Crystal record: MgCdSSe (P4/mmm)

The starting structure is that of MgCdS2 (P4/mmm), with 1/2 of the S replaced by Se in one ordered arrangement.

Method
Our DFT code relaxed the cell in r2SCAN, with our DFT code's soft PAW datasets, plane waves to 500 eV, Gaussian smearing of 0.1 eV. That geometry also served for RPA@r2SCAN (VASP). A copy was also relaxed with the hybrid HSE06 (our DFT code) and PBEsol (GPAW).

Computing times, on virtual CPUs of a shared AMD EPYC server
Method | k-points | One run
r2SCAN (our DFT code) | 10×10×7 | 27 s on 1 CPU
r2SCAN (VASP) | 10×10×7 | not given
PBEsol (GPAW) | 10×10×7 | not given
MS-B86bl (VASP) | 10×10×7 | not given
revTPSS (VASP) | 10×10×7 | not given
HSE06 (our DFT code) | 10×10×7 | 30 s on 6 CPUs
RPA@r2SCAN (VASP) | n/a | not given
One run is the wall time to compute the 4-atom cell from scratch, at fixed geometry with those k-points, plus any analysis of its bands, orbitals and charges, which differs between methods. The RPA's time for a cell covers about twenty starts of its program, on the primitive cell and several k-meshes, which count as one run.

The formation energy's elemental references include the S8 molecule. The RPA's numerical error is about 5 meV per atom in a crystal with a clear gap and 15 in one without, or at times three times that, so it doesn't resolve smaller differences. The density of states is a broadened average over interpolated bands, and can be 20% or more from the value at the Fermi level itself.

Structure
The crystal is tetragonal (P4/mmm). Its primitive cell in JSON:
{"lattice_angstrom": [[3.8805, 0.0, 0.0], [0.0, 3.8805, 0.0], [0.0, 0.0, 5.4743]], "species": ["Mg", "S", "Se", "Cd"], "fractional": [[0.5, 0.5, 0.5], [0.0, 0.0, 0.5], [0.5, 0.5, 0.0], [0.0, 0.0, 0.0]]}

Properties
Band gap (eV): r2SCAN gives 0.17, HSE06 gives 0.54, PBEsol gives 0.00
Formation energy (eV/atom): r2SCAN gives −1.097, HSE06 gives −1.022, PBEsol gives −0.913, RPA@r2SCAN gives −1.146
Volume per atom (Å³): r2SCAN gives 20.61, HSE06 gives 20.56, PBEsol gives 20.10
Bulk modulus (GPa): HSE06 gives 74, PBEsol gives 76
Density of states at E_F (states/eV per atom): PBEsol gives 0.10
Shear modulus (GPa): HSE06 gives 41, PBEsol gives 40
Debye temperature from elasticity (K): HSE06 gives 345, PBEsol gives 341

Stability
At 0 K, r2SCAN finds no imaginary vibration at the zone centre.